Relaxed structures: TaW5Mo4

Films of TaW5Mo4 with (110) faces were cut to different thicknesses. Each has the bulk's composition, and bare surfaces. The in-plane lattice was held at the bulk's, and all atoms relaxed.

The (110) surface of TaW5Mo4 (P4/mmm), 4.5 Å film, relaxed in r2SCAN:
20
Lattice="15.9096 0 0 0 4.4824 0 0 0 15.2284" pbc="T T F"
Ta 0 2.241 6.487
W 1.659 0 6.618
W 14.25 0 6.618
Mo 3.187 2.241 6.566
Mo 6.366 2.241 6.554
Mo 9.544 2.241 6.554
Mo 12.722 2.241 6.566
W 4.806 0 6.65
W 7.955 0 6.653
W 11.104 0 6.65
W 1.659 2.241 8.611
W 4.806 2.241 8.578
W 7.955 2.241 8.576
W 11.104 2.241 8.578
W 14.25 2.241 8.611
Ta 0 0 8.742
Mo 3.187 0 8.662
Mo 6.366 0 8.674
Mo 9.544 0 8.674
Mo 12.722 0 8.662

The (110) surface of TaW5Mo4 (P4/mmm), 4.5 Å film, relaxed in PBEsol:
20
Lattice="15.8073 0 0 0 4.4568 0 0 0 15.2284" pbc="T T F"
Ta 0 2.228 6.493
W 1.648 0 6.622
W 4.777 0 6.649
W 11.03 0 6.649
W 14.159 0 6.622
Mo 3.166 2.228 6.573
Mo 6.325 2.228 6.561
Mo 9.482 2.228 6.561
Mo 12.641 2.228 6.573
W 7.904 0 6.653
W 1.648 2.228 8.607
W 4.777 2.228 8.579
W 7.904 2.228 8.576
W 11.03 2.228 8.579
W 14.159 2.228 8.607
Ta 0 0 8.736
Mo 3.166 0 8.655
Mo 6.325 0 8.668
Mo 9.482 0 8.668
Mo 12.641 0 8.655

The (110) surface of TaW5Mo4 (P4/mmm), 6.7 Å film, relaxed in r2SCAN:
30
Lattice="15.9096 0 0 0 4.4824 0 0 0 17.4568" pbc="T T F"
Ta 0 2.241 6.437
W 1.646 0 6.55
W 14.263 0 6.55
W 4.78 0 6.602
W 7.955 0 6.608
W 11.13 0 6.602
Mo 3.179 2.241 6.552
Mo 6.357 2.241 6.558
Mo 9.553 2.241 6.558
Mo 12.731 2.241 6.552
Ta 0 0 8.728
Mo 3.201 0 8.728
Mo 6.376 0 8.728
Mo 9.534 0 8.728
Mo 12.708 0 8.728
W 1.633 2.241 8.728
W 4.801 2.241 8.728
W 7.955 2.241 8.728
W 11.109 2.241 8.728
W 14.277 2.241 8.728
W 7.955 0 10.849
W 1.646 0 10.907
W 4.78 0 10.855
W 11.13 0 10.855
W 14.263 0 10.907
Mo 3.179 2.241 10.905
Mo 6.357 2.241 10.899
Mo 9.553 2.241 10.899
Mo 12.731 2.241 10.905
Ta 0 2.241 11.02

The (110) surface of TaW5Mo4 (P4/mmm), 6.7 Å film, relaxed in PBEsol:
30
Lattice="15.8073 0 0 0 4.4568 0 0 0 17.4568" pbc="T T F"
Ta 0 2.228 6.451
W 1.642 0 6.561
W 4.755 0 6.606
W 7.904 0 6.61
W 11.052 0 6.606
W 14.166 0 6.561
Mo 3.164 2.228 6.576
Mo 6.32 2.228 6.575
Mo 9.488 2.228 6.575
Mo 12.643 2.228 6.576
Ta 0 0 8.728
Mo 3.179 0 8.728
Mo 6.334 0 8.728
Mo 9.473 0 8.728
Mo 12.629 0 8.728
W 1.612 2.228 8.728
W 4.768 2.228 8.728
W 7.904 2.228 8.728
W 11.04 2.228 8.728
W 14.195 2.228 8.728
W 7.904 0 10.846
W 1.642 0 10.896
W 4.755 0 10.851
W 11.052 0 10.851
W 14.166 0 10.896
Mo 3.164 2.228 10.881
Mo 6.32 2.228 10.882
Mo 9.488 2.228 10.882
Mo 12.643 2.228 10.881
Ta 0 2.228 11.006

The (110) surface of TaW5Mo4 (P4/mmm), 8.9 Å film, relaxed in r2SCAN:
40
Lattice="15.9096 0 0 0 4.4824 0 0 0 19.6852" pbc="T T F"
Ta 0 2.241 6.436
Mo 3.201 2.241 6.541
Mo 6.372 2.241 6.55
Mo 9.537 2.241 6.55
Mo 12.708 2.241 6.541
W 1.672 0 6.556
W 4.808 0 6.606
W 7.955 0 6.607
W 11.101 0 6.606
W 14.238 0 6.556
Ta 0 0 8.704
Mo 3.199 0 8.716
Mo 6.37 0 8.729
Mo 9.539 0 8.729
Mo 12.711 0 8.716
W 1.639 2.241 8.702
W 4.795 2.241 8.712
W 7.955 2.241 8.713
W 11.115 2.241 8.712
W 14.271 2.241 8.702
W 1.639 0 10.983
W 4.795 0 10.973
W 7.955 0 10.972
W 11.115 0 10.973
W 14.271 0 10.983
Ta 0 2.241 10.981
Mo 3.199 2.241 10.97
Mo 6.37 2.241 10.956
Mo 9.539 2.241 10.956
Mo 12.711 2.241 10.97
Mo 3.201 0 13.145
Mo 6.372 0 13.135
Mo 9.537 0 13.135
Mo 12.708 0 13.145
W 1.672 2.241 13.129
W 4.808 2.241 13.08
W 7.955 2.241 13.078
W 11.101 2.241 13.08
W 14.238 2.241 13.129
Ta 0 0 13.249

The (110) surface of TaW5Mo4 (P4/mmm), 8.9 Å film, relaxed in PBEsol:
40
Lattice="15.8073 0 0 0 4.4568 0 0 0 19.6852" pbc="T T F"
Ta 0 2.228 6.454
W 1.663 0 6.574
W 4.78 0 6.618
W 7.904 0 6.62
W 11.027 0 6.618
W 14.144 0 6.574
Mo 3.184 2.228 6.563
Mo 6.332 2.228 6.571
Mo 9.475 2.228 6.571
Mo 12.623 2.228 6.563
Ta 0 0 8.71
Mo 3.178 0 8.724
Mo 6.33 0 8.737
Mo 9.478 0 8.737
Mo 12.629 0 8.724
W 1.624 2.228 8.71
W 4.763 2.228 8.722
W 7.904 2.228 8.722
W 11.045 2.228 8.722
W 14.184 2.228 8.71
Mo 6.33 2.228 10.948
Mo 9.478 2.228 10.948
W 1.624 0 10.976
W 4.763 0 10.963
W 7.904 0 10.963
W 11.045 0 10.963
W 14.184 0 10.976
Ta 0 2.228 10.975
Mo 3.178 2.228 10.961
Mo 12.629 2.228 10.961
Mo 3.184 0 13.122
Mo 6.332 0 13.114
Mo 9.475 0 13.114
Mo 12.623 0 13.122
W 1.663 2.228 13.112
W 4.78 2.228 13.068
W 7.904 2.228 13.065
W 11.027 2.228 13.068
W 14.144 2.228 13.112
Ta 0 0 13.231
